Relaxed structures: HfSi2

The outermost plane of Hf on both faces of a (110) film of HfSi2 was replaced by Ti, Zr or Nb. The film has 18 atoms in its cell. They relaxed, at the in-plane lattice that an earlier step gave it.

A (110) film of HfSi2, about 11 Å thick, relaxed in PBE:
18
Lattice="3.6628 0 0 0 7.5201 0 0 0 22.9561" pbc="T T F"
Hf 0.916 6.03 6.749
Si 2.747 4.054 7.126
Si 0.916 1.28 7.474
Si 2.747 7.37 8.057
Si 0.916 4.43 8.8
Hf 2.747 2.369 9.314
Hf 0.916 6.958 10.067
Si 2.747 4.899 10.632
Si 0.916 2.118 11.278
Si 2.747 0.587 11.678
Si 0.916 5.325 12.324
Hf 2.747 3.267 12.889
Hf 0.916 0.335 13.642
Si 2.747 5.795 14.156
Si 0.916 2.854 14.899
Si 2.747 1.424 15.482
Si 0.916 6.17 15.83
Hf 2.747 4.194 16.207

A (110) film of HfSi2, about 11 Å thick, with Ti for the outermost Hf, relaxed in PBE:
18
Lattice="3.6628 0 0 0 7.5201 0 0 0 22.4582" pbc="T T F"
Ti 0.916 6.025 6.623
Si 2.747 4.17 6.899
Si 0.916 1.177 7.263
Si 2.747 7.273 7.81
Si 0.916 4.434 8.55
Hf 2.747 2.361 9.041
Hf 0.916 6.957 9.833
Si 2.747 4.895 10.382
Si 0.916 2.116 11.017
Si 2.747 0.588 11.441
Si 0.916 5.329 12.077
Hf 2.747 3.267 12.625
Hf 0.916 0.343 13.417
Si 2.747 5.79 13.908
Si 0.916 2.952 14.648
Si 2.747 1.527 15.195
Si 0.916 6.055 15.559
Ti 2.747 4.199 15.835

A (110) film of HfSi2, about 11 Å thick, with Zr for the outermost Hf, relaxed in PBE:
18
Lattice="3.6628 0 0 0 7.5201 0 0 0 22.4582" pbc="T T F"
Zr 0.916 6.027 6.45
Si 2.747 4.042 6.891
Si 0.916 1.28 7.247
Si 2.747 7.361 7.799
Si 0.916 4.426 8.54
Hf 2.747 2.363 9.077
Hf 0.916 6.955 9.811
Si 2.747 4.895 10.381
Si 0.916 2.119 11.034
Si 2.747 0.585 11.425
Si 0.916 5.329 12.077
Hf 2.747 3.269 12.647
Hf 0.916 0.341 13.381
Si 2.747 5.798 13.918
Si 0.916 2.863 14.659
Si 2.747 1.424 15.211
Si 0.916 6.182 15.567
Zr 2.747 4.197 16.008

A (110) film of HfSi2, about 11 Å thick, with Nb for the outermost Hf, relaxed in PBE:
18
Lattice="3.6628 0 0 0 7.5201 0 0 0 22.4582" pbc="T T F"
Nb 0.916 6.04 6.596
Si 2.747 4.175 6.878
Si 0.916 1.209 7.247
Si 2.747 7.299 7.825
Si 0.916 4.447 8.566
Hf 2.747 2.363 9.036
Hf 0.916 6.943 9.834
Si 2.747 4.887 10.363
Si 0.916 2.107 11.006
Si 2.747 0.597 11.452
Si 0.916 5.337 12.095
Hf 2.747 3.281 12.624
Hf 0.916 0.341 13.423
Si 2.747 5.777 13.892
Si 0.916 2.925 14.633
Si 2.747 1.495 15.211
Si 0.916 6.049 15.581
Nb 2.747 4.185 15.863
